Relaxed structures: Ga2Al2P3As

In Ga2Al2P3As, every Ga atom was replaced by B or In. Each began in the structure of Ga2Al2P3As, and the atoms and the lattice relaxed within its symmetry.

B2Al2P3As (Amm2), relaxed in PBEsol (VASP):
{"group": "Amm2", "cell": {"a": 3.527, "b": 7.001, "c": 10.537}, "sites": [["Al", "4e", 0.5, 0.2426, 0.2473], ["As", "2b", 0.5, 0, 0.8942], ["B", "2a", 0, 0, 0.0044], ["B", "2a", 0, 0, 0.5007], ["P", "2b", 0.5, 0, 0.3981], ["P", "4d", 0, 0.2486, 0.1041]]}

In2Al2P3As (Amm2), held on the lattice of Ga2Al2P3As, relaxed in PBEsol (VASP):
{"group": "Amm2", "cell": {"a": 3.898, "b": 7.793, "c": 11.009}, "sites": [["Al", "4e", 0.5, 0.2433, 0.2477], ["As", "2b", 0.5, 0, 0.8615], ["In", "2a", 0, 0, 0.0037], ["In", "2a", 0, 0, 0.5008], ["P", "2b", 0.5, 0, 0.3655], ["P", "4d", 0, 0.2497, 0.6365]]}
